Relaxed structures: Co4Au

In Co4Au, the spins of the Co atoms were started parallel, alternating in sign from one plane of Co to the next, or absent. The atoms, the lattice and the sizes of the moments relaxed in each state.

Co4Au (I4/m), spins ferromagnetic, relaxed in PBEsol (VASP):
{"group": "I4/m", "cell": {"a": 5.695, "c": 3.616}, "sites": [["Au", "2a", 0, 0, 0], ["Co", "8h", 0.0886, 0.6904, 0.5]]}

Co4Au (I4/m), spins ferromagnetic, relaxed in LDA (our DFT code):
{"group": "I4/m", "cell": {"a": 5.64, "c": 3.574}, "sites": [["Au", "2a", 0, 0, 0], ["Co", "8h", 0.0888, 0.6902, 0.5]]}

Co4Au (I4/m), spins ferromagnetic, relaxed in r2SCAN (our DFT code):
{"group": "I4/m", "cell": {"a": 5.743, "c": 3.699}, "sites": [["Au", "2a", 0, 0, 0], ["Co", "8h", 0.0872, 0.6899, 0.5]]}

Co4Au (I4/m), spins alternating (001) planes, relaxed in PBEsol (VASP):
{"group": "I4/m", "cell": {"a": 5.668, "c": 3.528}, "sites": [["Au", "2a", 0, 0, 0], ["Co", "8h", 0.0926, 0.6866, 0.5]]}

Co4Au (I4/m), no spin, relaxed in PBEsol (VASP):
{"group": "I4/m", "cell": {"a": 5.663, "c": 3.53}, "sites": [["Au", "2a", 0, 0, 0], ["Co", "8h", 0.0925, 0.6867, 0.5]]}

Co4Au (I4/m), no spin, relaxed in LDA (our DFT code):
{"group": "I4/m", "cell": {"a": 5.615, "c": 3.501}, "sites": [["Au", "2a", 0, 0, 0], ["Co", "8h", 0.0923, 0.6866, 0.5]]}

Co4Au (I4/m), no spin, relaxed in r2SCAN (our DFT code):
{"group": "I4/m", "cell": {"a": 5.696, "c": 3.54}, "sites": [["Au", "2a", 0, 0, 0], ["Co", "8h", 0.0918, 0.6857, 0.5]]}
